Computed properties of MgBeCdSe3 (Cc)

MgBeCdSe3 was derived from Be2ZnSe3 (Cc) by replacing Zn by Cd, then replacing 50% of the Be by Mg in an ordered pattern.

We optimised the atoms and lattice with plane-wave HSE06 in VASP, keeping the symmetry. For comparison we relaxed it with r2SCAN (VASP) and the machine-learned potential SevenNet-l3i5.

Computing times, on virtual CPUs of a shared Intel Xeon server
Method | k-points | One run
HSE06 (VASP) | 3×3×3 | 7.8 min on 8 CPUs
r2SCAN (VASP) | 5×5×4 | 4.2 min on 2 CPUs
SCAN (VASP) | 5×5×4 | 10 min on 1 CPU
mTASK (VASP) | 5×5×4 | 6.3 min on 1 CPU
TPSSh (VASP) | 3×3×2 | 2 min on 8 CPUs
SevenNet-l3i5 | n/a | under 1 s on 1 CPU
One run is the wall time to compute the 12-atom cell from scratch, at fixed geometry with those k-points, plus any analysis of its bands, orbitals and charges, which differs between methods. Semilocal runs correct the energies, forces and stresses of HSE06 (VASP) for a coarse k-mesh, and a single run's time leaves them out.

The HSE06 k-mesh is coarse, which can put its gap about 0.05 eV off.

The crystal is monoclinic (Cc). Its primitive cell in extended XYZ format, in Å:
12
Lattice="3.4899 -6.1454 0.0425 3.4899 6.1454 0.0425 -2.1966 0 6.5397" pbc="T T T"
Be 3.494 -0.941 0.067
Be 2.396 0.941 3.337
Mg 1.284 2.967 6.567
Mg 2.383 -2.967 3.297
Cd 3.508 -5.075 0.047
Cd 2.41 5.075 3.317
Se 5.624 -1.098 0.723
Se 4.526 1.098 3.993
Se 1.296 2.77 4.025
Se 2.394 -2.77 0.756
Se 2.459 0.826 1.043
Se 1.36 -0.826 4.313

At 0 K, SevenNet-l3i5 finds no imaginary vibration in a supercell of 24 atoms. Its HSE06 energy of mixing from Be2CdSe3 and Mg2CdSe3 in the Cc structure is +10 meV/atom.

Property | HSE06 | r2SCAN | SevenNet-l3i5
Band gap (eV) | 2.94 | 2.51 | n/a
Formation energy (eV/atom) | −1.002 | −1.022 | −0.875
Volume per atom (Å³) | 23.47 | 23.53 | 24.15
Bulk modulus (GPa) | n/a | n/a | 53
Harmonic-mean electron mass (m_e) | n/a | 0.196 | n/a
Harmonic-mean hole mass (m_e) | n/a | 0.52 | n/a

In HSE06 the gap is direct; the valence edge is mainly Se p; the conduction edge is mainly Se s and Cd s. mTASK in the program VASP disagrees on the band gap, giving 3.88 eV.